Ga6BAs7 (R3m)

This crystal was modelled from Al6BAs7 (R3m; itself made from AlAs by substitution) by replacing Al by Ga.

The geometry is from r2SCAN (VASP, 520 eV cutoff) under symmetry constraints. Single-point runs followed with the hybrid HSE06 (VASP). Values from PBEsol (VASP) and the machine-learned potential MACE-MPA-0 follow a separate relaxation.

Computing times, on virtual CPUs of a shared Intel Xeon server
Method | k-points | One run
r2SCAN (VASP) | 8×8×8 | 4.4 min on 16 CPUs
PBEsol (VASP) | 8×8×8 | 3.8 min on 8 CPUs
HSE06 (VASP) | 4×4×4 | 78 min on 16 CPUs
MACE-MPA-0 | n/a | under 1 s on 1 CPU
One run is the wall time to compute the 14-atom cell from scratch, at fixed geometry with those k-points, plus any analysis of its bands, orbitals and charges, which differs between methods. Semilocal runs correct the energies, forces and stresses of HSE06 (VASP) for a coarse k-mesh, and a single run's time leaves them out.

The HSE06 k-mesh is coarse, which can put its gap about 0.1 eV off.

data_Ga6BAs7
_symmetry_space_group_name_H-M 'R3m'
_symmetry_Int_Tables_number 160
_cell_length_a 3.93
_cell_length_b 3.93
_cell_length_c 67.533
_cell_angle_alpha 90
_cell_angle_beta 90
_cell_angle_gamma 120
loop_
_atom_site_label
_atom_site_fract_x
_atom_site_fract_y
_atom_site_fract_z
B1 0 0 0.7155
Ga1 0 0 0.0031
Ga2 0 0 0.2876
Ga3 0 0 0.572
Ga4 0 0 0.8565
Ga5 0 0 0.141
Ga6 0 0 0.4254
As1 0 0 0.3238
As2 0 0 0.6082
As3 0 0 0.8927
As4 0 0 0.1772
As5 0 0 0.4616
As6 0 0 0.7461
As7 0 0 0.0394

Ga has 4 As at 2.42 to 2.45 Å; B has 4 As at 2.07 to 2.36 Å.

At 0 K, MACE-MPA-0 finds no imaginary vibration in a supercell of 56 atoms.

Band gap (eV): r2SCAN gives 0.17, HSE06 gives 0.65, PBEsol gives 0.00
Formation energy (eV/atom): r2SCAN gives −0.313, PBEsol gives −0.181, MACE-MPA-0 gives −0.207
Volume per atom (Å³): r2SCAN gives 21.51, PBEsol gives 21.40, MACE-MPA-0 gives 22.32
Bulk modulus (GPa): MACE-MPA-0 gives 70

The r2SCAN gap is so narrow that the bands may be crossed or inverted.